Relaxed structures: WMoTe4

Biaxial strain was applied to a sheet of WMoTe4 in its plane. Positive strain is tensile. Only the atoms relaxed in the strained cells.

A sheet of WMoTe4, -2.4% biaxial strain in its plane, relaxed in PBE (Quantum ESPRESSO):
6
Lattice="6.0175 0 0 0 3.4731 0 0 0 16.6422" pbc="T T F"
Te 4.003 0 6.476
Te 1.003 1.737 6.474
Mo 1.998 0 8.321
W 5.015 1.737 8.321
Te 4.003 0 10.167
Te 1.003 1.737 10.169

A sheet of WMoTe4, -1.2% biaxial strain in its plane, relaxed in PBE (Quantum ESPRESSO):
6
Lattice="6.0914 0 0 0 3.5158 0 0 0 16.6422" pbc="T T F"
Te 4.053 0 6.493
Te 1.015 1.758 6.491
Mo 2.023 0 8.321
W 5.077 1.758 8.321
Te 4.053 0 10.15
Te 1.015 1.758 10.152

A sheet of WMoTe4, +1.2% biaxial strain in its plane, relaxed in PBE (Quantum ESPRESSO):
6
Lattice="6.2394 0 0 0 3.6012 0 0 0 16.6422" pbc="T T F"
Te 4.153 0 6.526
Te 1.038 1.801 6.524
Mo 2.072 0 8.321
W 5.201 1.801 8.321
Te 4.153 0 10.117
Te 1.038 1.801 10.119

A sheet of WMoTe4, +2.4% biaxial strain in its plane, relaxed in PBE (Quantum ESPRESSO):
6
Lattice="6.3134 0 0 0 3.6439 0 0 0 16.6422" pbc="T T F"
Te 4.204 0 6.541
Te 1.049 1.822 6.539
Mo 2.096 0 8.321
W 5.262 1.822 8.321
Te 4.204 0 10.101
Te 1.049 1.822 10.103
